Relaxed structures: HfTi4N4

In HfTi4N4, one Ti atom in 16 was replaced by Pb or Bi. All runs used one cell of 36 atoms, in which the atoms and the lattice relaxed.

HfTi4N4 (I4/m), relaxed in HSE06:
{"group": "I4/m", "cell": {"a": 6.814, "c": 4.187}, "sites": [["Hf", "2a", 0, 0, 0], ["N", "8h", 0.1032, 0.6942, 0], ["Ti", "8h", 0.1072, 0.6836, 0.5]]}

Pb substituting for Ti in HfTi4N4 (I4/m), 1 in 16, relaxed in r2SCAN:
36
Lattice="0.0457 -6.8728 4.2592 -6.922 0.0458 4.2592 0.0457 -6.8728 -4.2592" pbc="T T T"
Ti -2.125 -6.174 -2.192
Ti -0.682 -9.036 -2.118
Ti -1.265 -11.032 0
N -0.648 -8.964 0
Ti -2.678 -8.092 0
N -4.756 -7.494 0
Hf -6.851 -6.832 0
N -1.948 -6.22 0
Pb -3.977 -4.98 0
Ti -1.19 -4.163 0
N -0.7 -2.1 0
Hf -3.388 -10.281 1.944
N -4.095 -12.452 2.014
N -1.297 -11.01 2.119
N -5.521 -9.582 2.11
Ti -0.682 -9.036 2.118
N -2.692 -8.213 2.117
Ti -4.68 -7.624 2.093
N -1.343 -4.138 2.141
N -5.567 -2.71 2.15
N -2.738 -1.34 2.143
Ti -2.125 -6.174 2.192
N -4.141 -5.579 2.245
Ti -6.231 -4.642 2.17
Hf -3.433 -3.408 2.316
N -6.288 -11.595 4.259
Ti -5.614 -9.508 4.259
Ti -2.675 -8.177 4.259
N -4.752 -7.583 4.259
Hf -6.848 -6.853 4.259
N -2.059 -6.201 4.259
Ti -4.165 -5.641 4.259
N -6.161 -4.769 4.259
Ti -5.651 -2.679 4.259
Ti -6.231 -4.642 6.348
Ti -4.68 -7.624 6.425

Pb substituting for Ti in HfTi4N4 (I4/m), 1 in 16, relaxed in PBEsol:
36
Lattice="0.047 -6.8211 4.2391 -6.8699 0.0471 4.2391 0.047 -6.8211 -4.2391" pbc="T T T"
Ti -2.113 -6.115 -2.177
Ti -0.681 -8.976 -2.112
Ti -1.253 -10.956 0
N -0.657 -8.901 0
Ti -2.643 -8.031 0
N -4.71 -7.435 0
Hf -6.799 -6.778 0
N -1.933 -6.169 0
Pb -3.949 -4.946 0
Ti -1.171 -4.147 0
N -0.697 -2.086 0
Hf -3.364 -10.206 1.946
N -4.074 -12.36 2.012
N -1.284 -10.931 2.112
N -5.48 -9.504 2.101
Ti -0.681 -8.976 2.112
N -2.664 -8.149 2.109
Ti -4.636 -7.571 2.091
N -1.331 -4.11 2.127
N -5.527 -2.683 2.138
N -2.711 -1.327 2.13
Ti -2.113 -6.115 2.177
N -4.121 -5.539 2.227
Ti -6.172 -4.606 2.159
Hf -3.411 -3.385 2.293
N -6.233 -11.502 4.239
Ti -5.585 -9.432 4.239
Ti -2.641 -8.1 4.239
N -4.709 -7.531 4.239
Hf -6.79 -6.801 4.239
N -2.045 -6.145 4.239
Ti -4.136 -5.602 4.239
N -6.101 -4.725 4.239
Ti -5.614 -2.649 4.239
Ti -6.172 -4.606 6.319
Ti -4.636 -7.571 6.387

Pb substituting for Ti in HfTi4N4 (I4/m), 1 in 16, relaxed in HSE06:
36
Lattice="0.0495 -6.8546 4.2231 -6.9037 0.0496 4.2231 0.0495 -6.8546 -4.2231" pbc="T T T"
Ti -2.121 -6.162 -2.175
Ti -0.672 -9.013 -2.088
Ti -1.253 -11.003 0
N -0.644 -8.951 0
Ti -2.666 -8.055 0
N -4.729 -7.465 0
Hf -6.83 -6.811 0
N -1.944 -6.2 0
Pb -3.974 -4.985 0
Ti -1.182 -4.154 0
N -0.698 -2.1 0
Hf -3.372 -10.253 1.943
N -4.072 -12.429 1.996
N -1.283 -10.979 2.098
N -5.511 -9.546 2.089
Ti -0.672 -9.013 2.088
N -2.675 -8.187 2.098
Ti -4.653 -7.609 2.072
N -1.332 -4.124 2.125
N -5.56 -2.691 2.134
N -2.725 -1.333 2.125
Ti -2.121 -6.162 2.175
N -4.121 -5.575 2.227
Ti -6.225 -4.607 2.156
Hf -3.421 -3.398 2.28
N -6.268 -11.553 4.223
Ti -5.585 -9.487 4.223
Ti -2.664 -8.141 4.223
N -4.731 -7.56 4.223
Hf -6.823 -6.83 4.223
N -2.054 -6.178 4.223
Ti -4.155 -5.629 4.223
N -6.133 -4.75 4.223
Ti -5.642 -2.675 4.223
Ti -6.225 -4.607 6.29
Ti -4.653 -7.609 6.374

Bi substituting for Ti in HfTi4N4 (I4/m), 1 in 16, relaxed in r2SCAN:
36
Lattice="0.0416 -6.8873 4.2793 -6.9269 0.0416 4.2793 0.0416 -6.8873 -4.2793" pbc="T T T"
Ti -2.135 -6.175 -2.205
Ti -0.692 -9.051 -2.133
Ti -1.269 -11.04 0
N -0.655 -8.978 0
Ti -2.672 -8.114 0
N -4.795 -7.628 0
Hf -6.858 -6.85 0
N -1.931 -6.228 0
Bi -4.008 -5.032 0
Ti -1.204 -4.176 0
N -0.704 -2.106 0
Hf -3.385 -10.294 1.938
N -4.085 -12.461 1.99
N -1.296 -11.029 2.121
N -5.532 -9.596 2.11
Ti -0.692 -9.051 2.133
N -2.698 -8.225 2.128
Ti -4.688 -7.65 2.092
Ti -2.135 -6.175 2.205
Ti -6.229 -4.643 2.18
N -1.337 -4.141 2.158
N -5.574 -2.709 2.17
N -2.74 -1.338 2.151
N -4.126 -5.574 2.289
Hf -3.426 -3.406 2.342
N -6.317 -11.604 4.279
Ti -5.617 -9.531 4.279
Ti -2.686 -8.193 4.279
N -4.757 -7.609 4.279
Hf -6.849 -6.878 4.279
N -2.057 -6.219 4.279
Ti -4.194 -5.657 4.279
N -6.178 -4.8 4.279
Ti -5.672 -2.699 4.279
Ti -6.229 -4.643 6.379
Ti -4.688 -7.65 6.467

Bi substituting for Ti in HfTi4N4 (I4/m), 1 in 16, relaxed in PBEsol:
36
Lattice="0.0412 -6.8392 4.2578 -6.8745 0.0412 4.2578 0.0412 -6.8392 -4.2578" pbc="T T T"
Ti -2.121 -6.118 -2.191
Ti -0.693 -8.995 -2.123
Ti -1.265 -10.973 0
N -0.665 -8.919 0
Ti -2.64 -8.061 0
N -4.749 -7.572 0
Hf -6.81 -6.802 0
N -1.924 -6.176 0
Bi -3.994 -5.04 0
Ti -1.18 -4.156 0
N -0.7 -2.092 0
Hf -3.363 -10.222 1.944
N -4.067 -12.374 1.991
N -1.287 -10.954 2.118
N -5.49 -9.528 2.106
Ti -0.693 -8.995 2.123
N -2.671 -8.164 2.121
Ti -4.647 -7.602 2.093
N -1.328 -4.115 2.14
N -2.712 -1.325 2.137
Ti -2.121 -6.118 2.191
Ti -6.171 -4.611 2.172
N -5.531 -2.689 2.152
N -4.109 -5.535 2.267
Hf -3.404 -3.383 2.314
N -6.267 -11.515 4.258
Ti -5.595 -9.459 4.258
Ti -2.652 -8.119 4.258
N -4.716 -7.556 4.258
Hf -6.795 -6.829 4.258
N -2.047 -6.163 4.258
Ti -4.161 -5.621 4.258
N -6.118 -4.758 4.258
Ti -5.631 -2.673 4.258
Ti -6.171 -4.611 6.344
Ti -4.647 -7.602 6.422

Bi substituting for Ti in HfTi4N4 (I4/m), 1 in 16, relaxed in HSE06:
36
Lattice="0.0461 -6.8728 4.2461 -6.9086 0.0462 4.2461 0.0461 -6.8728 -4.2461" pbc="T T T"
Ti -2.132 -6.163 -2.188
Ti -0.686 -9.031 -2.104
Ti -1.257 -11.019 0
N -0.65 -8.966 0
Ti -2.655 -8.077 0
N -4.769 -7.622 0
Hf -6.83 -6.83 0
N -1.928 -6.207 0
Bi -4.014 -5.032 0
Ti -1.196 -4.177 0
N -0.7 -2.106 0
Hf -3.366 -10.273 1.929
N -4.05 -12.44 1.969
N -1.281 -11.002 2.102
N -5.52 -9.565 2.09
Ti -0.686 -9.031 2.104
N -2.679 -8.205 2.111
Ti -4.658 -7.64 2.069
N -1.327 -4.129 2.144
N -2.725 -1.332 2.135
Ti -2.132 -6.163 2.188
Ti -6.224 -4.611 2.165
N -5.567 -2.692 2.156
N -4.096 -5.568 2.277
Hf -3.413 -3.4 2.317
N -6.3 -11.56 4.246
Ti -5.592 -9.511 4.246
Ti -2.675 -8.158 4.246
N -4.733 -7.591 4.246
Hf -6.821 -6.859 4.246
N -2.048 -6.203 4.246
Ti -4.194 -5.644 4.246
N -6.151 -4.784 4.246
Ti -5.665 -2.698 4.246
Ti -6.224 -4.611 6.327
Ti -4.658 -7.64 6.424
